Na2TlPTe4 (I-42m)

This crystal was derived from Na2TlPS4 (I-42m) by replacing S by Te.

We optimised the atoms and lattice with plane-wave HSE06 in VASP, keeping the symmetry. For comparison we relaxed it with r2SCAN (VASP) and the machine-learned potential SevenNet-l3i5.

Computing times, on virtual CPUs of a shared AMD EPYC server
Method | k-points | One run
HSE06 (VASP) | 3×3×3 | not given
r2SCAN (VASP) | 5×5×5 | not given
MS2 (GPAW) | 5×5×5 | 4.5 min on 6 CPUs
DSH (VASP) | 3×3×3 | not given
SevenNet-l3i5 | n/a | under 1 s on 1 CPU
One run is the wall time to compute the 8-atom cell from scratch, at fixed geometry with those k-points, plus any analysis of its bands, orbitals and charges, which differs between methods. One run of DSH (VASP) leaves out the run for its permittivity. Semilocal runs correct the energies, forces and stresses of HSE06 (VASP) for a coarse k-mesh, and a single run's time leaves them out.

A machine-learned potential finds that this structure, once disturbed, distorts and gains at least 44 meV per atom. Spin-orbit coupling is left out of the properties listed below, though the crystal holds Te and Tl. The formation energy's elemental references include orthorhombic P. The HSE06 k-mesh is coarse, which can put its gap about 0.05 eV off.

data_Na2TlPTe4
_symmetry_space_group_name_H-M 'I-42m'
_symmetry_Int_Tables_number 121
_cell_length_a 8.105
_cell_length_b 8.105
_cell_length_c 8.601
_cell_angle_alpha 90
_cell_angle_beta 90
_cell_angle_gamma 90
loop_
_atom_site_label
_atom_site_fract_x
_atom_site_fract_y
_atom_site_fract_z
Na1 0 0.5 0.25
P1 0 0 0.5
Te1 0.1786 0.1786 0.3432
Tl1 0 0 0

Band gap (eV): HSE06 gives 1.38, r2SCAN gives 0.82
Formation energy (eV/atom): HSE06 gives −0.432, r2SCAN gives −0.453, SevenNet-l3i5 gives −0.395
Volume per atom (Å³): HSE06 gives 35.31, r2SCAN gives 34.83, SevenNet-l3i5 gives 34.28
Harmonic-mean electron mass (m_e): HSE06 gives 0.854, r2SCAN gives 0.779
Harmonic-mean hole mass (m_e): HSE06 gives 0.69, r2SCAN gives 0.69

PBEsol in the program VASP disagrees on the harmonic-mean electron mass, giving 0.377 m_e. LDA in the program GPAW disagrees on the volume per atom, giving 30.88 Å³.

At 0 K, PBEsol in the program VASP finds it unstable, with imaginary vibration at the zone centre (down to 38i cm⁻¹).